Relaxed structures: Ta4NbC5

In Ta4NbC5, a fraction x of the Nb atoms was replaced by W. Every composition used one cell of 20 atoms with 2 of these sites, and the atoms and the lattice relaxed.

Ta4NbC5 (C2/m), relaxed in r2SCAN (VASP) (doubtful: the k-mesh, or the interpolation on it, may be too coarse):
{"group": "C2/m", "cell": {"a": 5.475, "b": 3.159, "c": 13.043, "beta": 98.05}, "sites": [["C", "2a", 0, 0, 0], ["C", "4i", 0.1, 0.5, 0.8002], ["C", "4i", 0.2006, 0, 0.6017], ["Nb", "2d", 0, 0.5, 0.5], ["Ta", "4i", 0.0999, 0, 0.3004], ["Ta", "4i", 0.2002, 0.5, 0.0994]]}

Ta4NbC5 (C2/m), relaxed in PBEsol (VASP) (doubtful: the k-mesh, or the interpolation on it, may be too coarse):
{"group": "C2/m", "cell": {"a": 5.444, "b": 3.14, "c": 12.967, "beta": 98.06}, "sites": [["C", "2a", 0, 0, 0], ["C", "4i", 0.1, 0.5, 0.8], ["C", "4i", 0.2004, 0, 0.6011], ["Nb", "2d", 0, 0.5, 0.5], ["Ta", "4i", 0.0999, 0, 0.3004], ["Ta", "4i", 0.2002, 0.5, 0.0996]]}

Ta8NbWC10 (P2/m), relaxed in PBEsol (VASP):
{"group": "P2/m", "cell": {"a": 5.429, "b": 3.133, "c": 12.934, "beta": 98.04}, "sites": [["C", "1a", 0, 0, 0], ["C", "1e", 0.5, 0.5, 0], ["C", "2m", 0.2028, 0, 0.5994], ["C", "2m", 0.3998, 0, 0.201], ["C", "2n", 0.0993, 0.5, 0.799], ["C", "2n", 0.3039, 0.5, 0.4017], ["Nb", "1f", 0, 0.5, 0.5], ["Ta", "2m", 0.0997, 0, 0.3011], ["Ta", "2m", 0.2998, 0, 0.8995], ["Ta", "2n", 0.2001, 0.5, 0.0999], ["Ta", "2n", 0.3998, 0.5, 0.6987], ["W", "1g", 0.5, 0, 0.5]]}

Ta4WC5 (C2/m), relaxed in r2SCAN (VASP) (doubtful: the k-mesh, or the interpolation on it, may be too coarse):
{"group": "C2/m", "cell": {"a": 5.444, "b": 3.146, "c": 12.966, "beta": 98.03}, "sites": [["C", "2a", 0, 0, 0], ["C", "4i", 0.0993, 0.5, 0.7977], ["C", "4i", 0.1988, 0, 0.5968], ["Ta", "4i", 0.1002, 0, 0.3019], ["Ta", "4i", 0.2005, 0.5, 0.1009], ["W", "2d", 0, 0.5, 0.5]]}

Ta4WC5 (C2/m), relaxed in PBEsol (VASP) (doubtful: the k-mesh, or the interpolation on it, may be too coarse):
{"group": "C2/m", "cell": {"a": 5.415, "b": 3.129, "c": 12.895, "beta": 98.03}, "sites": [["C", "2a", 0, 0, 0], ["C", "4i", 0.0993, 0.5, 0.7978], ["C", "4i", 0.1987, 0, 0.5966], ["Ta", "4i", 0.1003, 0, 0.3019], ["Ta", "4i", 0.2004, 0.5, 0.101], ["W", "2d", 0, 0.5, 0.5]]}
